Relaxed structures: Kr

The crystal structure of Kr was changed from hcp to fcc, bcc or C2/m. The composition was held, and the atoms and the lattice relaxed within each structure's symmetry.

Kr (Im-3m), relaxed in rVV10 (our DFT code):
{"group": "Im-3m", "cell": {"a": 4.417}, "sites": [["Kr", "2a", 0, 0, 0]]}

Kr (R-3m), relaxed in HSE06+D3 (VASP):
{"group": "R-3m", "cell": {"a": 4.288, "c": 31.506}, "sites": [["Kr", "3a", 0, 0, 0], ["Kr", "6c", 0, 0, 0.2222]]}

Kr (R-3m), relaxed in rVV10 (our DFT code):
{"group": "R-3m", "cell": {"a": 3.908, "c": 28.711}, "sites": [["Kr", "3a", 0, 0, 0], ["Kr", "6c", 0, 0, 0.2222]]}

Kr (R-3m), relaxed in r2SCAN+D3(BJ) (our DFT code):
{"group": "R-3m", "cell": {"a": 4.031, "c": 29.625}, "sites": [["Kr", "3a", 0, 0, 0], ["Kr", "6c", 0, 0, 0.2222]]}

Kr (R-3m), relaxed in vdW-DF3-opt1 (Quantum ESPRESSO):
{"group": "R-3m", "cell": {"a": 3.911, "c": 28.712}, "sites": [["Kr", "3a", 0, 0, 0], ["Kr", "6c", 0, 0, 0.2222]]}
